Relaxed structures: LaInO3

Films of LaInO3 with (010) faces were cut to different thicknesses. Each has the bulk's composition, and bare surfaces. Indices refer to the conventional cell of the ordered crystal (P21/m). The in-plane lattice was held at the bulk's, and all atoms relaxed.

LaInO3 (P21/m), relaxed in HSE06:
{"group": "P2_1/m", "cell": {"a": 6.153, "b": 4.089, "c": 6.766, "beta": 106.17}, "sites": [["In", "2e", 0.4938, 0.75, 0.692], ["La", "2e", 0.0204, 0.75, 0.2455], ["O", "2e", 0.1514, 0.75, 0.6569], ["O", "2e", 0.1844, 0.25, 0.1016], ["O", "2e", 0.4427, 0.75, 0.3581]]}

The (010) surface of LaInO3 (P21/m), 4.1 Å film, relaxed in HSE06:
10
Lattice="6.752 -0.0339 0 -1.6756 5.9216 0 0 0 15.0456" pbc="T T F"
O 1.832 2.567 6.323
O 4.092 0.845 6.646
La 1.651 0.2 6.718
In 3.873 2.851 6.743
O 4.857 4.625 6.672
In 1.203 3.037 8.303
La 3.425 5.688 8.327
O 0.219 1.263 8.374
O 0.984 5.043 8.4
O 3.245 3.321 8.722

The (010) surface of LaInO3 (P21/m), 4.1 Å film, relaxed in PBEsol:
10
Lattice="6.6631 0.0001 0 -1.6241 5.8984 0 0 0 15.0456" pbc="T T F"
O 1.816 2.587 6.303
O 4.043 0.822 6.63
La 1.633 0.227 6.697
O 4.859 4.623 6.706
In 3.867 2.842 6.763
O 0.18 1.276 8.339
In 1.172 3.056 8.282
La 3.406 5.672 8.348
O 0.996 5.076 8.416
O 3.223 3.311 8.743

The (010) surface of LaInO3 (P21/m), 4.1 Å film, relaxed in r2SCAN:
10
Lattice="6.7011 0.0108 0 -1.6238 5.9172 0 0 0 15.0456" pbc="T T F"
O 1.84 2.611 6.306
O 4.078 0.84 6.633
La 1.641 0.225 6.682
O 4.889 4.633 6.708
In 3.892 2.859 6.761
O 0.188 1.295 8.337
In 1.185 3.07 8.285
O 1 5.088 8.412
La 3.436 5.703 8.364
O 3.238 3.317 8.739

The (010) surface of LaInO3 (P21/m), 6.1 Å film, relaxed in HSE06:
15
Lattice="6.752 -0.0339 0 -1.6756 5.9216 0 0 0 17.0912" pbc="T T F"
O 4.954 4.582 6.332
O 1.707 2.578 6.48
La 1.625 0.136 6.635
In 3.793 2.947 6.55
O 4.006 0.917 6.72
O 0.439 1.029 8.546
In 1.267 2.985 8.546
O 3.373 3.506 8.546
O 0.816 5.003 8.546
La 3.359 5.879 8.546
O 4.006 0.917 10.371
La 1.625 0.136 10.456
In 3.793 2.947 10.541
O 1.707 2.578 10.611
O 4.954 4.582 10.759

The (010) surface of LaInO3 (P21/m), 6.1 Å film, relaxed in PBEsol:
15
Lattice="6.6631 0.0001 0 -1.6241 5.8984 0 0 0 17.0912" pbc="T T F"
O 4.913 4.613 6.379
O 1.664 2.593 6.467
In 3.766 2.948 6.544
La 1.612 0.16 6.633
O 3.961 0.907 6.701
O 0.429 1.03 8.546
In 1.243 2.993 8.546
O 3.36 3.478 8.546
O 0.863 5.037 8.546
La 3.355 5.847 8.546
O 3.961 0.907 10.39
La 1.612 0.16 10.458
In 3.766 2.948 10.547
O 1.664 2.593 10.624
O 4.913 4.613 10.712

The (010) surface of LaInO3 (P21/m), 6.1 Å film, relaxed in r2SCAN:
15
Lattice="6.7011 0.0108 0 -1.6238 5.9172 0 0 0 17.0912" pbc="T T F"
O 4.936 4.63 6.384
O 1.687 2.618 6.464
In 3.789 2.965 6.543
La 1.623 0.16 6.616
O 3.99 0.925 6.69
O 0.438 1.051 8.546
In 1.254 3.007 8.546
O 3.375 3.475 8.546
O 0.87 5.045 8.546
La 3.395 5.868 8.546
O 3.99 0.925 10.401
La 1.623 0.16 10.476
In 3.789 2.965 10.549
O 1.687 2.618 10.627
O 4.936 4.63 10.707

The (010) surface of LaInO3 (P21/m), 8.2 Å film, relaxed in HSE06:
20
Lattice="6.752 -0.0339 0 -1.6756 5.9216 0 0 0 19.1368" pbc="T T F"
O 1.799 2.589 6.428
O 4.963 4.571 6.473
In 3.877 2.881 6.604
La 1.68 0.122 6.672
O 4.055 0.855 6.709
O 0.415 1.052 8.426
In 1.279 2.972 8.456
La 3.449 5.783 8.496
O 3.427 3.366 8.627
O 0.871 4.99 8.589
O 4.205 0.898 10.548
O 1.649 2.522 10.51
La 1.627 0.105 10.641
In 3.797 2.915 10.681
O 4.662 4.835 10.711
O 1.022 5.033 12.428
In 1.199 3.007 12.533
La 3.396 5.766 12.465
O 0.113 1.317 12.664
O 3.277 3.298 12.709

The (010) surface of LaInO3 (P21/m), 8.2 Å film, relaxed in PBEsol:
20
Lattice="6.6631 0.0001 0 -1.6241 5.8984 0 0 0 19.1368" pbc="T T F"
O 1.77 2.602 6.413
O 4.943 4.588 6.504
In 3.865 2.878 6.601
La 1.668 0.143 6.665
O 4.017 0.841 6.685
O 0.405 1.051 8.434
In 1.262 2.984 8.447
La 3.43 5.759 8.506
O 3.427 3.342 8.63
O 0.914 5.024 8.585
O 1.612 2.556 10.507
La 1.609 0.14 10.631
O 4.125 0.875 10.551
In 3.778 2.915 10.69
O 4.634 4.848 10.702
In 1.174 3.02 12.536
O 1.022 5.057 12.452
La 3.371 5.756 12.472
O 0.096 1.31 12.633
O 3.269 3.296 12.724

The (010) surface of LaInO3 (P21/m), 8.2 Å film, relaxed in r2SCAN:
20
Lattice="6.7011 0.0108 0 -1.6238 5.9172 0 0 0 19.1368" pbc="T T F"
O 1.793 2.634 6.411
O 4.967 4.606 6.495
La 1.676 0.144 6.641
In 3.887 2.898 6.594
O 4.044 0.862 6.664
O 0.408 1.072 8.422
In 1.277 2.996 8.448
La 3.463 5.787 8.494
O 3.449 3.342 8.626
O 0.925 5.035 8.573
O 1.629 2.586 10.51
La 1.614 0.141 10.643
O 4.152 0.894 10.564
In 3.801 2.932 10.689
O 4.669 4.856 10.715
In 1.19 3.03 12.543
O 1.033 5.066 12.473
La 3.401 5.784 12.496
O 0.111 1.322 12.642
O 3.284 3.294 12.726
